Relaxed structures: BaSrHf2O6

In BaSrHf2O6, every Sr atom was replaced by Ca, Sn or Pb. Each began in the structure of BaSrHf2O6, and the atoms and the lattice relaxed within its symmetry.

BaCaHf2O6 (P4/mmm), unstable to distortion according to a learned potential, relaxed in PBE (Quantum ESPRESSO):
{"group": "P4/mmm", "cell": {"a": 4.162, "c": 8.321}, "sites": [["Ba", "1d", 0.5, 0.5, 0.5], ["Ca", "1c", 0.5, 0.5, 0], ["Hf", "2g", 0, 0, 0.2444], ["O", "1a", 0, 0, 0], ["O", "1b", 0, 0, 0.5], ["O", "4i", 0, 0.5, 0.2396]]}

BaSnHf2O6 (P4/mmm), unstable to distortion according to a learned potential, relaxed in PBE (Quantum ESPRESSO):
{"group": "P4/mmm", "cell": {"a": 4.182, "c": 8.358}, "sites": [["Ba", "1d", 0.5, 0.5, 0.5], ["Hf", "2g", 0, 0, 0.2466], ["O", "1a", 0, 0, 0], ["O", "1b", 0, 0, 0.5], ["O", "4i", 0, 0.5, 0.2477], ["Sn", "1c", 0.5, 0.5, 0]]}

BaPbHf2O6 (P4/mmm), unstable to distortion according to a learned potential, relaxed in PBE (Quantum ESPRESSO):
{"group": "P4/mmm", "cell": {"a": 4.188, "c": 8.372}, "sites": [["Ba", "1d", 0.5, 0.5, 0.5], ["Hf", "2g", 0, 0, 0.2474], ["O", "1a", 0, 0, 0], ["O", "1b", 0, 0, 0.5], ["O", "4i", 0, 0.5, 0.2486], ["Pb", "1c", 0.5, 0.5, 0]]}

BaCaHf2O6 (P4/mmm), held on the lattice of BaSrHf2O6, relaxed in PBE (Quantum ESPRESSO):
{"group": "P4/mmm", "cell": {"a": 4.18, "c": 8.36}, "sites": [["Ba", "1d", 0.5, 0.5, 0.5], ["Ca", "1c", 0.5, 0.5, 0], ["Hf", "2g", 0, 0, 0.2443], ["O", "1a", 0, 0, 0], ["O", "1b", 0, 0, 0.5], ["O", "4i", 0, 0.5, 0.2397]]}
